Crystal record: Li2BaZrO4 (I-42m)

Li2BaZrO4 was modelled from Li2BaTiO4 (I-42m) by replacing Ti by Zr.

We optimised the atoms and lattice with plane-wave HSE06 in our DFT code, keeping the symmetry. We then ran RPA@r2SCAN (VASP) on the result. For comparison we relaxed it with r2SCAN (our DFT code) and the machine-learned potential MACE-MPA-0.

Computing times, on virtual CPUs of a shared AMD EPYC server
Method | k-points | One run
HSE06 (our DFT code) | 6×6×6 | 56 s on 2 CPUs
r2SCAN (our DFT code) | 6×6×6 | 32 s on 1 CPU
rSCAN (GPAW) | 6×6×6 | not given
MGGAC (VASP) | 6×6×6 | not given
DD-RSH-CAM (VASP) | 3×3×3 | not given
RPA@r2SCAN (VASP) | n/a | not given
HSE06+BSE (VASP) | 6×6×6 | not given
MACE-MPA-0 | n/a | under 1 s on 1 CPU
One run is the wall time to compute the 8-atom cell from scratch, at fixed geometry with those k-points, plus any analysis of its bands, orbitals and charges, which differs between methods. One run of DD-RSH-CAM (VASP) leaves out the run for its permittivity. The time of a method with +BSE in its name includes its semilocal bands and screening, but not the run whose gap it borrows. The RPA's time for a cell covers about twenty starts of its program, on the primitive cell and several k-meshes, which count as one run.

The RPA's numerical error is about 5 meV per atom in a crystal with a clear gap and 15 in one without, or at times three times that, so it doesn't resolve smaller differences.

The crystal is tetragonal, I-42m (No. 121), with a = 5.556 Å, c = 7.297 Å. Its sites are Li 4d (0, 1/2, 1/4); O 8i (0.201, 0.201, 0.339); Zr 2b (0, 0, 1/2); Ba 2a (0, 0, 0). Ba has 8 O at 2.62 to 2.94 Å; Li has 4 O at 2.11 Å; Zr has 4 O at 1.97 Å.

Band gap (eV): HSE06 gives 5.65, r2SCAN gives 4.70
Formation energy (eV/atom): HSE06 gives −2.725, r2SCAN gives −2.861, RPA@r2SCAN gives −2.858, MACE-MPA-0 gives −2.748
Volume per atom (Å³): HSE06 gives 14.08, r2SCAN gives 14.10, MACE-MPA-0 gives 14.66
Bulk modulus (GPa): MACE-MPA-0 gives 64
Harmonic-mean electron mass (m_e): r2SCAN gives 0.704
Harmonic-mean hole mass (m_e): r2SCAN gives 1.57
Shear modulus (GPa): MACE-MPA-0 gives 28

In HSE06 the gap is indirect. The hybrid DD-RSH-CAM in the program VASP disagrees on the band gap, giving 7.21 eV. Excitons were added by the Bethe-Salpeter equation (HSE06+BSE, in VASP), on PBEsol bands moved rigidly to the gap of HSE06. In tests, such excitons' binding energies lay up to 35% above those of published calculations. The ions are held still. In a polar crystal their screening weakens the real binding, at times severalfold if it is well under 1 eV. The equation's k-mesh and limited bands can put its refractive index 5% off, or 10% near the absorption edge. HSE06's gap is often 1 to 3 eV too narrow in a wide-gap crystal, and about 1 eV in a thin film, which puts the excitons too low by as much, and an index up to 15% too high. In HSE06+BSE, the lowest direct exciton's binding energy is 0.53 eV and the mean refractive index at 589 nm is 2.00. The binding energy counts from the smallest direct gap, and that exciton is dark or weak.

At 0 K, HSE06 finds no imaginary vibration at the zone centre.